Relaxed structures: RuCo4Si10

Hydrostatic pressure was applied to RuCo4Si10. The atoms and the lattice relaxed at each pressure.

RuCo4Si10 (C2/m), unstable to distortion according to a learned potential, relaxed in WC (SIESTA):
{"group": "C2/m", "cell": {"a": 12.159, "b": 3.806, "c": 9.158, "beta": 112.77}, "sites": [["Co", "4i", 0.11, 0.5, 0.9116], ["Co", "4i", 0.1795, 0, 0.3054], ["Ru", "2c", 0, 0, 0.5], ["Si", "4i", 0.0233, 0, 0.7803], ["Si", "4i", 0.0938, 0.5, 0.1531], ["Si", "4i", 0.1164, 0.5, 0.6638], ["Si", "4i", 0.196, 0, 0.0567], ["Si", "4i", 0.2204, 0, 0.5716]]}

RuCo4Si10 (C2/m), at 2 GPa, relaxed in PBE (VASP):
{"group": "C2/m", "cell": {"a": 12.167, "b": 3.798, "c": 9.171, "beta": 112.59}, "sites": [["Co", "4i", 0.1101, 0.5, 0.9113], ["Co", "4i", 0.1793, 0, 0.3056], ["Ru", "2c", 0, 0, 0.5], ["Si", "4i", 0.0236, 0, 0.7797], ["Si", "4i", 0.0937, 0.5, 0.1527], ["Si", "4i", 0.1166, 0.5, 0.6638], ["Si", "4i", 0.1958, 0, 0.0565], ["Si", "4i", 0.2198, 0, 0.5715]]}

RuCo4Si10 (C2/m), at 2 GPa, relaxed in WC (SIESTA):
{"group": "C2/m", "cell": {"a": 12.088, "b": 3.796, "c": 9.113, "beta": 112.45}, "sites": [["Co", "4i", 0.1104, 0.5, 0.912], ["Co", "4i", 0.1786, 0, 0.3061], ["Ru", "2c", 0, 0, 0.5], ["Si", "4i", 0.0245, 0, 0.7811], ["Si", "4i", 0.0936, 0.5, 0.1535], ["Si", "4i", 0.1166, 0.5, 0.6635], ["Si", "4i", 0.1956, 0, 0.0572], ["Si", "4i", 0.221, 0, 0.5724]]}

RuCo4Si10 (C2/m), at 4 GPa, relaxed in PBE (VASP):
{"group": "C2/m", "cell": {"a": 12.103, "b": 3.787, "c": 9.13, "beta": 112.35}, "sites": [["Co", "4i", 0.1104, 0.5, 0.9115], ["Co", "4i", 0.1786, 0, 0.3061], ["Ru", "2c", 0, 0, 0.5], ["Si", "4i", 0.0244, 0, 0.7804], ["Si", "4i", 0.0936, 0.5, 0.153], ["Si", "4i", 0.1168, 0.5, 0.6636], ["Si", "4i", 0.1955, 0, 0.0568], ["Si", "4i", 0.2203, 0, 0.5721]]}

RuCo4Si10 (C2/m), at 4 GPa, relaxed in WC (SIESTA):
{"group": "C2/m", "cell": {"a": 12.022, "b": 3.786, "c": 9.072, "beta": 112.18}, "sites": [["Co", "4i", 0.1107, 0.5, 0.9123], ["Co", "4i", 0.1777, 0, 0.3066], ["Ru", "2c", 0, 0, 0.5], ["Si", "4i", 0.0254, 0, 0.7818], ["Si", "4i", 0.0934, 0.5, 0.1539], ["Si", "4i", 0.1168, 0.5, 0.6632], ["Si", "4i", 0.1954, 0, 0.0576], ["Si", "4i", 0.2215, 0, 0.5731]]}

RuCo4Si10 (C2/m), at 8 GPa, relaxed in PBE (VASP):
{"group": "C2/m", "cell": {"a": 11.983, "b": 3.768, "c": 9.052, "beta": 111.92}, "sites": [["Co", "4i", 0.1109, 0.5, 0.912], ["Co", "4i", 0.1771, 0, 0.307], ["Ru", "2c", 0, 0, 0.5], ["Si", "4i", 0.026, 0, 0.7815], ["Si", "4i", 0.0933, 0.5, 0.1536], ["Si", "4i", 0.1171, 0.5, 0.6632], ["Si", "4i", 0.1951, 0, 0.0575], ["Si", "4i", 0.2212, 0, 0.5732]]}

RuCo4Si10 (C2/m), at 8 GPa, relaxed in r2SCAN (VASP):
{"group": "C2/m", "cell": {"a": 11.916, "b": 3.739, "c": 8.997, "beta": 111.98}, "sites": [["Co", "4i", 0.1107, 0.5, 0.9118], ["Co", "4i", 0.1773, 0, 0.3066], ["Ru", "2c", 0, 0, 0.5], ["Si", "4i", 0.0257, 0, 0.7819], ["Si", "4i", 0.0932, 0.5, 0.1531], ["Si", "4i", 0.1181, 0.5, 0.6646], ["Si", "4i", 0.1952, 0, 0.0569], ["Si", "4i", 0.2214, 0, 0.5729]]}

RuCo4Si10 (C2/m), at 8 GPa, relaxed in WC (SIESTA):
{"group": "C2/m", "cell": {"a": 11.907, "b": 3.767, "c": 8.998, "beta": 111.75}, "sites": [["Co", "4i", 0.1112, 0.5, 0.9128], ["Co", "4i", 0.1764, 0, 0.3076], ["Ru", "2c", 0, 0, 0.5], ["Si", "4i", 0.0269, 0, 0.7828], ["Si", "4i", 0.0931, 0.5, 0.1546], ["Si", "4i", 0.117, 0.5, 0.6628], ["Si", "4i", 0.195, 0, 0.0583], ["Si", "4i", 0.2224, 0, 0.5741]]}
